Relaxed structures: BiVN2F2

Shear strain was applied to BiVN2F2 between [001] and [100]. The strain is the decrease of the right angle between them, in hundredths of a radian. Indices refer to the conventional cell of the ordered crystal (Cmmm). Only the atoms relaxed in the strained cells.

BiVN2F2 (Cmmm), spin-polarized, relaxed in PBE (GPAW):
{"group": "Cmmm", "cell": {"a": 6.718, "b": 7.504, "c": 3.352}, "sites": [["Bi", "2c", 0, 0.5, 0.5], ["F", "4j", 0, 0.1711, 0.5], ["N", "4g", 0.2257, 0.5, 0], ["V", "2a", 0, 0, 0]]}

BiVN2F2 (Cmmm), +2.25% shear strain between [001] and [100], spin-polarized, relaxed in PBE (GPAW):
{"group": "C2/m", "cell": {"a": 6.718, "b": 7.505, "c": 3.353, "beta": 91.29}, "sites": [["Bi", "2d", 0, 0.5, 0.5], ["F", "4h", 0, 0.1711, 0.5], ["N", "4i", 0.2256, 0.5, 0.0017], ["V", "2a", 0, 0, 0]]}

BiVN2F2 (Cmmm), +4.5% shear strain between [001] and [100], spin-polarized, relaxed in PBE (GPAW):
{"group": "C2/m", "cell": {"a": 6.72, "b": 7.505, "c": 3.353, "beta": 92.58}, "sites": [["Bi", "2d", 0, 0.5, 0.5], ["F", "4h", 0, 0.1711, 0.5], ["N", "4i", 0.2257, 0.5, 0.0035], ["V", "2a", 0, 0, 0]]}

BiVN2F2 (Cmmm), +6.75% shear strain between [001] and [100], spin-polarized, relaxed in PBE (GPAW):
{"group": "C2/m", "cell": {"a": 6.722, "b": 7.505, "c": 3.354, "beta": 93.87}, "sites": [["Bi", "2d", 0, 0.5, 0.5], ["F", "4h", 0, 0.1713, 0.5], ["N", "4i", 0.2258, 0.5, 0.0055], ["V", "2a", 0, 0, 0]]}
